Trigonal PbSi6C from first principles

PbSi6C was derived from SnSi6C (P3m1; itself made from Si by substitution) by replacing Sn by Pb.

We optimised the atoms and lattice with plane-wave r2SCAN in our DFT code, keeping the symmetry. For comparison we relaxed it with the hybrid HSE06 (our DFT code), PBEsol (our DFT code) and the machine-learned potential PET-OMat-S.

Computing times, on virtual CPUs of a shared AMD EPYC server
Method | k-points | One run
r2SCAN (our DFT code) | 11×11×3 | 51 s on 1 CPU
r2SCAN (VASP) | 11×11×3 | not given
PBEsol (our DFT code) | 11×11×3 | 22 s on 1 CPU
v2-sregTM (VASP) | 11×11×3 | not given
r2SCAN+SOC (our DFT code) | 11×11×3 | 97 s on 1 CPU
HSE06 (our DFT code) | 9×9×3 | 46 s on 4 CPUs
PET-OMat-S | n/a | under 1 s on 1 CPU
One run is the wall time to compute the 8-atom cell from scratch, at fixed geometry with those k-points, plus any analysis of its bands, orbitals and charges, which differs between methods.

The cell's proportions changed by 38% as it relaxed. A machine-learned potential finds that this structure, once disturbed, distorts and gains at least 65 meV per atom. The formation energy's elemental references include diamond-cubic C. HSE06 tends to make a metal's bands too wide and its moments too large, so a GGA is often nearer to measurement. The density of states is a broadened average over interpolated bands, and can be 20% or more from the value at the Fermi level itself.

Property | r2SCAN | HSE06 | PBEsol | PET-OMat-S
Formation energy (eV/atom) | 0.467 | 0.510 | 0.420 | 0.449
Volume per atom (Å³) | 19.30 | 18.91 | 18.26 | 18.93
Bulk modulus (GPa) | n/a | n/a | 58 | 51
Density of states at E_F (states/eV per atom) | 0.21 | 0.18 | 0.24 | n/a
Highest phonon at Γ (cm⁻¹) | 616 | 664 | 687 | 642

It has no band gap in r2SCAN, and the states at the Fermi level are mainly Si p. It has none in HSE06 either.

At 0 K, r2SCAN finds no imaginary vibration at the zone centre, though PET-OMat-S finds it unstable, with imaginary vibration in a supercell of 32 atoms (down to 220i cm⁻¹). In r2SCAN it is unstable against its elements.

The crystal is trigonal (P3m1). Its primitive cell in fractional coordinates:
a, b, c = 3.378, 3.378, 15.619 Å; α, β, γ = 90°, 90°, 120°
C 0 0 0.0228
Si 0.6667 0.3333 0.0512
Si 0 0 0.278
Si 0.6667 0.3333 0.205
Si 0 0 0.4265
Si 0.6667 0.3333 0.5009
Si 0.6667 0.3333 0.6516
Pb 0 0 0.8639